Relaxed structures from a DFT study of Ag on Mo's site in MoS2 (P63/mmc)

They can include metastable forms and reference structures, such as a clean host or a free molecule. Learned potentials proposed many of the starting structures, and made any amorphous part.

A periodic cell (AgMo17S36, charge -1, net moment 2 μB), relaxed in HSE06:
54
Lattice="9.5196 0 0 4.7598 8.2442 0 0 0 12.4361" pbc="T T T"
S 1.789 0.801 1.496
S 7.804 0.88 1.532
S 9.496 3.809 1.549
S 4.774 0.902 1.558
S 3.143 3.659 1.596
S 6.339 3.683 1.589
S 4.755 6.437 1.592
S 7.965 6.415 1.552
S 11.098 6.422 1.566
Ag 9.57 1.565 3.103
Mo 3.222 1.792 3.111
Mo 6.281 1.841 3.114
Mo 4.744 4.593 3.113
Mo 7.917 4.645 3.117
Mo 11.069 4.631 3.115
Mo 6.427 7.28 3.11
Mo 9.527 7.325 3.113
Mo 12.643 7.313 3.111
S 3.143 3.657 4.629
S 6.336 3.683 4.64
S 4.755 6.439 4.63
S 1.781 0.807 4.719
S 4.771 0.902 4.667
S 7.81 0.882 4.686
S 9.496 3.816 4.686
S 7.962 6.42 4.675
S 11.101 6.424 4.66
S 3.175 1.838 7.797
S 6.347 1.838 7.796
S 9.522 1.837 7.795
S 4.759 4.586 7.795
S 7.933 4.585 7.795
S 11.106 4.585 7.794
S 6.346 7.332 7.797
S 9.521 7.333 7.796
S 12.693 7.334 7.795
Mo 1.591 0.924 9.332
Mo 4.764 0.925 9.331
Mo 7.937 0.925 9.331
Mo 3.175 3.673 9.331
Mo 6.349 3.674 9.331
Mo 9.523 3.674 9.331
Mo 4.762 6.42 9.331
Mo 7.936 6.419 9.331
Mo 11.11 6.419 9.331
S 3.175 1.838 10.866
S 6.348 1.838 10.866
S 9.521 1.838 10.867
S 4.759 4.585 10.867
S 7.933 4.584 10.866
S 11.106 4.585 10.867
S 6.346 7.331 10.865
S 9.521 7.332 10.866
S 12.693 7.333 10.866

A periodic cell (AgMo17S36, charge -5, net moment 2 μB), relaxed in DD-RSH-CAM:
54
Lattice="9.5196 0 0 4.7598 8.2442 0 0 0 12.4361" pbc="T T T"
S 1.727 0.766 1.49
S 7.81 0.831 1.546
S 9.476 3.911 1.463
S 4.741 0.898 1.567
S 3.121 3.635 1.604
S 6.347 3.63 1.603
S 4.734 6.399 1.597
S 7.928 6.418 1.558
S 11.079 6.417 1.566
Mo 3.179 1.762 3.111
Mo 6.289 1.774 3.113
Ag 9.66 1.996 3.112
Mo 4.735 4.552 3.113
Mo 11.053 4.634 3.114
Mo 7.921 4.658 3.114
Mo 6.384 7.259 3.112
Mo 9.496 7.323 3.112
Mo 12.624 7.276 3.113
S 3.122 3.633 4.621
S 6.347 3.628 4.622
S 4.735 6.399 4.629
S 1.723 0.769 4.729
S 7.811 0.832 4.678
S 4.74 0.897 4.658
S 7.927 6.419 4.667
S 11.078 6.417 4.66
S 9.476 3.913 4.767
S 3.151 1.842 7.826
S 6.347 1.827 7.808
S 9.544 1.844 7.823
S 4.793 4.598 7.765
S 7.892 4.598 7.766
S 11.106 4.558 7.829
S 6.341 7.283 7.764
S 9.509 7.324 7.81
S 12.694 7.329 7.808
Mo 1.596 0.798 9.334
Mo 4.76 0.916 9.334
Mo 7.94 0.92 9.333
Mo 3.276 3.723 9.333
Mo 6.348 3.687 9.333
Mo 9.423 3.732 9.333
Mo 4.787 6.4 9.334
Mo 7.897 6.394 9.333
Mo 11.107 6.413 9.332
S 3.151 1.841 10.842
S 9.544 1.845 10.844
S 11.107 4.559 10.836
S 6.348 1.827 10.86
S 4.794 4.597 10.902
S 7.891 4.597 10.899
S 6.342 7.282 10.904
S 9.511 7.321 10.857
S 12.693 7.328 10.858

A periodic cell (AgMo17S36, charge -5, net moment 2 μB), relaxed in DD-RSH-CAM:
54
Lattice="9.5196 0 0 4.7598 8.2442 0 0 0 12.4361" pbc="T T T"
S 1.776 0.752 1.454
S 7.798 0.848 1.54
S 9.465 3.862 1.485
S 4.747 0.892 1.56
S 3.122 3.636 1.596
S 6.325 3.649 1.589
S 4.729 6.429 1.595
S 7.936 6.404 1.55
S 11.079 6.407 1.558
Mo 3.189 1.762 3.104
Mo 6.269 1.797 3.105
Ag 9.727 1.877 3.106
Mo 4.724 4.571 3.105
Mo 7.898 4.646 3.105
Mo 11.05 4.624 3.106
Mo 6.407 7.272 3.105
Mo 9.503 7.309 3.105
Mo 12.613 7.301 3.105
S 4.748 0.892 4.65
S 3.123 3.635 4.614
S 6.325 3.648 4.62
S 4.73 6.428 4.616
S 7.798 0.847 4.671
S 9.465 3.864 4.729
S 7.936 6.404 4.66
S 11.079 6.407 4.652
S 1.775 0.753 4.754
S 3.154 1.842 7.819
S 6.347 1.832 7.795
S 9.543 1.845 7.812
S 4.792 4.601 7.754
S 7.891 4.6 7.753
S 11.103 4.559 7.82
S 6.34 7.282 7.753
S 9.508 7.324 7.796
S 12.693 7.331 7.793
Mo 1.593 0.796 9.322
Mo 4.765 0.917 9.322
Mo 7.936 0.92 9.321
Mo 3.275 3.726 9.321
Mo 6.347 3.691 9.321
Mo 9.418 3.732 9.321
Mo 4.782 6.403 9.321
Mo 7.898 6.395 9.321
Mo 11.108 6.421 9.32
S 3.153 1.841 10.825
S 6.348 1.832 10.85
S 9.543 1.846 10.831
S 11.104 4.559 10.822
S 9.51 7.321 10.846
S 12.693 7.33 10.848
S 4.793 4.6 10.888
S 7.889 4.599 10.888
S 6.341 7.282 10.89
